Mn4Pt5 (I4/mmm)

This crystal was derived from Co4Pt5 (I4/mmm) by replacing Co by Mn.

How was it computed?
The geometry is from PBEsol (Quantum ESPRESSO, 45 Ry cutoff) under symmetry constraints. Single-point runs followed with SOGGA11 (VASP). Values from the machine-learned potential PET-OMat-S and r2SCAN (VASP) follow a separate relaxation.

Computing times, on virtual CPUs of a shared Intel Xeon server
Method | k-points | One run
PBEsol (Quantum ESPRESSO) | 8×8×8 | 3.4 min on 16 CPUs
SOGGA11 (VASP) | 8×8×8 | not given
r2SCAN (VASP) | 8×8×8 | not given
PET-OMat-S | n/a | under 1 s on 1 CPU
PBEsol+DMFT (w2dynamics) | 10×10×10 | not given
One run is the wall time to compute the 9-atom cell from scratch, at fixed geometry with those k-points, plus any analysis of its bands, orbitals and charges, which differs between methods. DMFT's k-points and times are for primitive cells, which can have fewer atoms, and one run covers its bands and all the iterations of its loop.

The formation energy's elemental references include antiferromagnetic fcc Mn. SOGGA11 is a GGA of the Minnesota family, which keeps the gradient expansion to second order and was otherwise fitted to molecules. The density of states is a broadened average over interpolated bands, and can be 20% or more from the value at the Fermi level itself. The spins were started parallel, and another order may lie lower.

Where are the atoms?
data_Mn4Pt5
_symmetry_space_group_name_H-M 'I4/mmm'
_symmetry_Int_Tables_number 139
_cell_length_a 8.288
_cell_length_b 8.288
_cell_length_c 3.752
_cell_angle_alpha 90
_cell_angle_beta 90
_cell_angle_gamma 90
loop_
_atom_site_label
_atom_site_fract_x
_atom_site_fract_y
_atom_site_fract_z
Mn1 0.3344 0.3344 0
Pt1 0 0 0
Pt2 0 0.3279 0

What does the calculation predict?
Property | Method and value
Formation energy (eV/atom) | PBEsol gives −0.208, PET-OMat-S gives −0.308, r2SCAN gives −0.568
Spin moment per atom (μB) | PBEsol gives 1.80, r2SCAN gives 2.00, SOGGA11 gives 1.75
Volume per atom (Å³) | PBEsol gives 14.32, PET-OMat-S gives 15.10, r2SCAN gives 15.10
Bulk modulus (GPa) | PET-OMat-S gives 144
Density of states at E_F (states/eV per atom) | PBEsol gives 0.80, r2SCAN gives 0.37, SOGGA11 gives 0.91

It has no band gap in PBEsol, and the states at the Fermi level are mainly Mn d and Pt d. Dynamical mean-field theory (PBEsol+DMFT in w2dynamics; U = 6 eV and J = 0.76 eV on Mn d) describes the paramagnet at 600 K. Such results depend on U and J. The paramagnet is a bad metal, in which d electrons of Mn scatter too strongly to form quasiparticles, so it has no mass enhancement. It has unscreened d moments of up to 3.8 μB.

What is known of its stability?
At 0 K, PET-OMat-S finds no imaginary vibration in a supercell of 72 atoms.